Computed properties of Zr2Ni2Sb (P4/mbm)

The starting structure is a calculated one from the Alexandria database (agm003004776).

We optimised the atoms and lattice with plane-wave r2SCAN in our DFT code, keeping the symmetry. We then ran the hybrid HSE06 (our DFT code) on the result. For comparison we relaxed it with PBEsol (our DFT code) and the machine-learned potential MACE-MPA-0.

Computing times, on virtual CPUs of a shared AMD EPYC server
Method | k-points | One run
r2SCAN (our DFT code) | 5×5×9 | 60 s on 1 CPU
r2SCAN (VASP) | 5×5×9 | not given
PBEsol (our DFT code) | 5×5×9 | 39 s on 1 CPU
r2SCAN (our DFT code, second run) | 5×5×9 | 45 s on 1 CPU
HSE06 (our DFT code) | 5×5×9 | 2 min on 8 CPUs
HSEsol (our DFT code) | 5×5×9 | 71 s on 8 CPUs
MACE-MPA-0 | n/a | under 1 s on 1 CPU
PBEsol+DMFT (w2dynamics) | 10×6×6 | not given
One run is the wall time to compute the 10-atom cell from scratch, at fixed geometry with those k-points, plus any analysis of its bands, orbitals and charges, which differs between methods. DMFT's k-points and times are for primitive cells, which can have fewer atoms, and one run covers its bands and all the iterations of its loop.

The properties listed below are for a state with no moment on Ni. HSE06 tends to make a metal's bands too wide and its moments too large, so a GGA is often nearer to measurement. The density of states is a broadened average over interpolated bands, and can be 20% or more from the value at the Fermi level itself.

Formation energy (eV/atom): r2SCAN gives −0.607, PBEsol gives −0.623, MACE-MPA-0 gives −0.591
Volume per atom (Å³): r2SCAN gives 17.17, PBEsol gives 16.76, MACE-MPA-0 gives 17.26
Bulk modulus (GPa): PBEsol gives 149, MACE-MPA-0 gives 122
Density of states at E_F (states/eV per atom): r2SCAN gives 0.44, HSE06 gives 0.31, PBEsol gives 0.50
Shear modulus (GPa): PBEsol gives 59, MACE-MPA-0 gives 39
Debye temperature from elasticity (K): PBEsol gives 347, MACE-MPA-0 gives 286

It has no band gap in r2SCAN, and the states at the Fermi level are mainly Zr d and Ni d. It has none in HSE06 or HSEsol either. Dynamical mean-field theory (PBEsol+DMFT in w2dynamics; U = 8.5 eV and J = 0.93 eV on Ni d; a static U of 2 eV on Sb p) describes the paramagnet at 600 K. Such results depend on U and J, and some true Mott insulators stay metals. The paramagnet is a Fermi liquid. It has a mass enhancement of 1.1 and no large unscreened d moment.

At 0 K, PBEsol finds no imaginary vibration at the zone centre, though MACE-MPA-0 finds a vibration that is very soft or unstable.

The crystal is tetragonal (P4/mbm). Its primitive cell in POSCAR format:
Zr2Ni2Sb
1.0
6.8228 0 0
0 6.8228 0
0 0 3.6877
Ni Zr Sb
4 4 2
Direct
0.3745 0.8745 0.5
0.6255 0.1255 0.5
0.1255 0.3745 0.5
0.8745 0.6255 0.5
0.1677 0.6677 0
0.8323 0.3323 0
0.3323 0.1677 0
0.6677 0.8323 0
0 0 0.5
0.5 0.5 0.5